Relaxed structures: SiO2

Films of SiO2 with (110) faces were cut to different thicknesses. Each has the bulk's composition, and bare surfaces. The in-plane lattice was held at the bulk's, and all atoms relaxed.

The (110) surface of SiO2 (C2221), 4.4 Å film, relaxed in PBEsol (VASP):
12
Lattice="8.3155 0 0 0 5.0934 0 0 0 16.4111" pbc="T T F"
O 4.504 3.87 7.07
O 7.969 3.867 7.071
O 2.079 2.71 7.546
Si 0.546 2.833 8.033
Si 3.611 2.836 8.033
O 0.001 1.319 8.205
O 4.159 1.322 8.206
Si 4.704 4.9 8.378
Si 7.769 4.898 8.378
O 6.237 5.024 8.865
O 0.346 3.864 9.341
O 3.811 3.867 9.341

The (110) surface of SiO2 (C2221), 13.1 Å film, relaxed in PBEsol (VASP):
36
Lattice="8.3155 0 0 0 5.0934 0 0 0 25.1222" pbc="T T F"
O 7.492 2.873 6.673
O 1.932 2.946 7.207
O 4.255 4.344 7.456
Si 3.432 2.996 7.591
Si 0.271 2.701 7.739
O 4.275 1.773 8.105
O 0.517 1.243 8.494
Si 4.796 0.298 8.609
O 6.364 0.267 8.804
O 0.248 3.759 9.035
Si 7.94 0.138 9.245
O 3.966 4.972 9.936
O 7.937 0.419 10.864
Si 3.708 0.238 11.515
O 2.121 0.229 11.77
O 4.331 1.711 11.777
Si 0.553 0.086 12.141
O 4.464 4.249 12.439
O 0.306 3.672 12.683
Si 4.711 2.741 12.982
O 0.173 1.116 13.345
O 6.278 2.598 13.353
Si 7.866 2.59 13.607
O 3.78 2.409 14.258
O 8.123 2.949 15.186
Si 3.782 2.69 15.878
O 4.406 4.162 16.087
O 2.206 2.56 16.319
Si 0.639 2.53 16.513
O 4.675 1.584 16.629
O 0.118 1.055 17.017
Si 4.428 0.126 17.383
Si 7.59 4.925 17.531
O 0.097 3.577 17.666
O 6.09 4.975 17.915
O 3.334 5.048 18.45
